Computed properties of GdInO3 (R-3c)

This crystal was built from GdAlO3 (R-3c) by replacing Al by In.

Method
Structure relaxed by PBEsol in our DFT code. Relaxed separately: the hybrid HSE06 (our DFT code) and the machine-learned potential MACE-MPA-0.

Computing times, on virtual CPUs of a shared AMD EPYC server
Method | k-points | One run
PBEsol (our DFT code) | 6×6×6 | 45 s on 1 CPU
r2SCAN (our DFT code) | 6×6×6 | 56 s on 1 CPU
TASK (VASP) | 6×6×6 | not given
r2SCANh (VASP) | 3×3×3 | not given
HSE06 (our DFT code) | 3×3×3 | 68 s on 1 CPU
MACE-MPA-0 | n/a | under 1 s on 1 CPU
One run is the wall time to compute the 10-atom cell from scratch, at fixed geometry with those k-points, plus any analysis of its bands, orbitals and charges, which differs between methods. Semilocal runs correct the energies, forces and stresses of r2SCANh (VASP) and HSE06 (our DFT code) for a coarse k-mesh, and a single run's time leaves them out.

A machine-learned potential finds that this structure, once disturbed, distorts and gains at least 50 meV per atom. PBEsol: Without U the 4f levels lie too near the Fermi level. HSE06: An open 4f shell can settle in one of several states, which need not be the lowest. The HSE06 k-mesh is coarse, which can put its gap about 0.05 eV off. Bulk GdInO3 was computed with parallel spins. At its relaxed geometry under PBEsol, the lower of two antiparallel starts ends within 15 meV per magnetic atom, so the true order is left open.

Properties
Band gap (eV): PBEsol gives 2.64, HSE06 gives 4.18
Formation energy (eV/atom): PBEsol gives −2.462, HSE06 gives −2.462, MACE-MPA-0 gives −2.544
Spin moment per atom (μB): PBEsol gives 1.40, HSE06 gives 1.40
Volume per atom (Å³): PBEsol gives 13.30, HSE06 gives 13.39, MACE-MPA-0 gives 13.85
Harmonic-mean electron mass (m_e): PBEsol gives 0.393, HSE06 gives 0.394

In PBEsol the valence edge is mainly O p.

Stability
At 0 K, PBEsol finds it unstable, with imaginary vibration at the zone centre (down to 162i cm⁻¹).

Structure
The crystal is trigonal (R-3c). Its primitive cell in extended XYZ format, in Å:
10
Lattice="2.8967 1.6724 4.5748 -2.8967 1.6724 4.5748 0 -3.3448 4.5748" pbc="T T T"
O -0.696 1.672 8.006
O 0.696 -1.672 5.718
O -1.1 -1.439 8.006
O 1.1 1.439 5.718
O 1.796 -0.234 8.006
O -1.796 0.234 5.718
In 0 0 0
In 0 0 6.862
Gd 0 0 3.431
Gd 0 0 10.293